Computed properties of AgTiSnS4 (Imma)

The starting structure is a calculated one, made by putting other elements into a structure from the Materials Project or the Crystallography Open Database and relaxing it with the learned potential PET-OMat.

How was it computed?
PBEsol: plane-wave DFT (Quantum ESPRESSO), gave the structure
SevenNet-l3i5: machine-learned potential, relaxed for itself

Computing times, on virtual CPUs of a shared AMD EPYC server
Method | k-points | One run
PBEsol (Quantum ESPRESSO) | 6×6×6 | 7.8 min on 16 CPUs
r2SCAN (VASP) | 6×6×6 | not given
HSE06 (VASP) | 3×3×3 | not given
SevenNet-l3i5 | n/a | under 1 s on 1 CPU
PBEsol+DMFT (w2dynamics) | 6×6×6 | not given
One run is the wall time to compute the 14-atom cell from scratch, at fixed geometry with those k-points, plus any analysis of its bands, orbitals and charges, which differs between methods. DMFT's k-points and times are for primitive cells, which can have fewer atoms, and one run covers its bands and all the iterations of its loop.

The formation energy's elemental references include the S8 molecule. The density of states is a broadened average over interpolated bands, and can be 20% or more from the value at the Fermi level itself.

Where are the atoms?
data_AgTiSnS4
_symmetry_space_group_name_H-M 'Imma'
_symmetry_Int_Tables_number 74
_cell_length_a 7.154
_cell_length_b 7.579
_cell_length_c 10.685
_cell_angle_alpha 90
_cell_angle_beta 90
_cell_angle_gamma 90
loop_
_atom_site_label
_atom_site_fract_x
_atom_site_fract_y
_atom_site_fract_z
S1 0 0.0269 0.2442
S2 0.2513 0.25 0.0249
Ti1 0.25 0.25 0.25
Ag1 0 0.25 0.6371
Sn1 0 0 0

What does the calculation predict?
Formation energy (eV/atom): PBEsol gives −0.782, SevenNet-l3i5 gives −0.727
Volume per atom (Å³): PBEsol gives 20.69, SevenNet-l3i5 gives 21.73
Bulk modulus (GPa): SevenNet-l3i5 gives 62
Density of states within 0.4 eV of E_F (states/eV per atom): PBEsol gives 0.32

It has no band gap in PBEsol, and the states at the Fermi level are mainly Ti d and S p. Dynamical mean-field theory (PBEsol+DMFT in w2dynamics; U = 3.7 eV and J = 0.57 eV on Ti d; a static U of 3 eV on S p) describes the paramagnet at 600 K. Such results depend on U and J, and some true Mott insulators stay metals. The paramagnet is a Fermi liquid. It has a mass enhancement of 1.2 and no large unscreened d moment.

What is known of its stability?
At 0 K, SevenNet-l3i5 finds no imaginary vibration at the zone centre.